Crystal record: RuCo4Ni5 (P3m1)

The starting structure is that of Co (P6_3/mmc), with 1/2 of the Co replaced by Ni and 1/10 of the Co replaced by Ru in one ordered arrangement.

Method
The geometry is from PBEsol (our DFT code, 420 eV cutoff) under symmetry constraints. Single-point runs followed with the hybrid HSE06 (our DFT code). Values from the machine-learned potential PET-OMat-S follow a separate relaxation.

Computing times, on virtual CPUs of a shared AMD EPYC server
Method | k-points | One run
PBEsol (our DFT code) | 15×15×2 | 2.1 min on 1 CPU
r2SCAN (VASP) | 15×15×2 | not given
TM (VASP) | 15×15×2 | not given
HISS (our DFT code) | 14×14×2 | 1.9 min on 16 CPUs
HSE06 (our DFT code) | 14×14×2 | 1.8 min on 16 CPUs
PET-OMat-S | n/a | under 1 s on 1 CPU
PBEsol+DMFT (w2dynamics) | 20×20×2 | not given
One run is the wall time to compute the 10-atom cell from scratch, at fixed geometry with those k-points, plus any analysis of its bands, orbitals and charges, which differs between methods. DMFT's k-points and times are for primitive cells, which can have fewer atoms, and one run covers its bands and all the iterations of its loop.

HSE06 tends to make a metal's bands too wide and its moments too large, so a GGA is often nearer to measurement. The density of states is a broadened average over interpolated bands, and can be 20% or more from the value at the Fermi level itself. Bulk RuCo4Ni5 was computed with parallel spins. At its relaxed geometry under PBEsol, the lower of two antiparallel starts ends within 15 meV per magnetic atom, so the true order is left open.

Structure
The crystal is trigonal (P3m1). Its primitive cell in POSCAR format:
RuCo4Ni5
1.0
2.4993 0 0
-1.2497 2.1645 0
0 0 19.9496
Co Ni Ru
4 5 1
Direct
0.6667 0.3333 0.4504
0.6667 0.3333 0.6488
0 0 0.7463
0.6667 0.3333 0.8451
0.6667 0.3333 0.0535
0 0 0.1535
0.6667 0.3333 0.2525
0 0 0.3524
0 0 0.5494
0 0 0.9481

Properties
Property | PBEsol | HSE06 | PET-OMat-S
Formation energy (eV/atom) | 0.063 | n/a | 0.062
Spin moment per atom (μB) | 0.90 | 1.25 | n/a
Volume per atom (Å³) | 10.79 | n/a | 11.22
Bulk modulus (GPa) | n/a | n/a | 191
Density of states at E_F (states/eV per atom) | 1.30 | 0.41 | n/a

It has no band gap in PBEsol, and the states at the Fermi level are mainly Ni d and Co d. It has none in HISS or HSE06 either. Dynamical mean-field theory (PBEsol+DMFT in w2dynamics; U = 7.3 eV and J = 0.88 eV on Co d; U = 8.5 eV and J = 0.93 eV on Ni d; U = 4.7 eV and J = 0.62 eV on Ru d) describes the paramagnet at 600 K. Such results depend on U and J. The paramagnet is a metal whose quasiparticles are damped, so its mass enhancement is rough. It has a mass enhancement of 2.2 and unscreened d moments of up to 1.0 μB.

Stability
At 0 K, PET-OMat-S finds no imaginary vibration at the zone centre. In PBEsol it is unstable against its elements.